LaNi2BO6 (R32)

The starting structure is that of LaCrO3 (R-3c), with Cr replaced by Ni and half of the La replaced by B in one ordered arrangement.

GPAW relaxed the cell in PBE, with GPAW's PBE PAW data sets, plane waves to 800 eV, Gaussian smearing of 0.1 eV. That geometry also served for PBE+U (VASP; U = 3 eV on Cr d, U = 4 eV on Co d, U = 6.2 eV on Ni d). A copy was also relaxed with the machine-learned potential MACE-MPA-0.

Computing times, on virtual CPUs of a shared server
Method | k-points | One run
PBE (GPAW) | 8×8×8 | 4.5 min on 8 CPUs
PBE+U (VASP) | 8×8×8 | not given
MACE-MPA-0 | n/a | under 1 s on 1 CPU
One run is the wall time to compute the 10-atom cell from scratch, at fixed geometry with those k-points, plus any analysis of its bands, orbitals and charges, which differs between methods.

A machine-learned potential finds that this structure, once disturbed, distorts and gains at least 69 meV per atom. PBE often misses the gap of magnetic compounds like this one. Bulk LaNi2BO6 was computed with parallel spins. At its relaxed geometry under PBE, one antiparallel start ends within 15 meV per magnetic atom, so the true order is left open.

The crystal is trigonal (R32). Its primitive cell in extended XYZ format, in Å:
10
Lattice="2.4634 1.4222 4.9265 -2.4634 1.4222 4.9265 0 -2.8445 4.9265" pbc="T T T"
B 0 0 7.39
O 0.715 1.238 7.39
O 0.715 -1.238 7.39
O -1.429 0 7.39
O 1.291 -0.608 4.927
O -0.119 1.422 4.927
O -1.172 -0.814 4.927
Ni 0 0 3.644
Ni 0 0 11.136
La 0 0 0

Formation energy (eV/atom): PBE gives −1.484
Spin moment per atom (μB): PBE gives 0.20, PBE+U gives 0.20
Volume per atom (Å³): PBE gives 10.36, MACE-MPA-0 gives 11.05
Bulk modulus (GPa): MACE-MPA-0 gives 127

It has no band gap in PBE, and the states at the Fermi level are mainly Ni d and O p.

At 0 K, MACE-MPA-0 finds it unstable, with imaginary vibration at the zone centre (down to 61i cm⁻¹).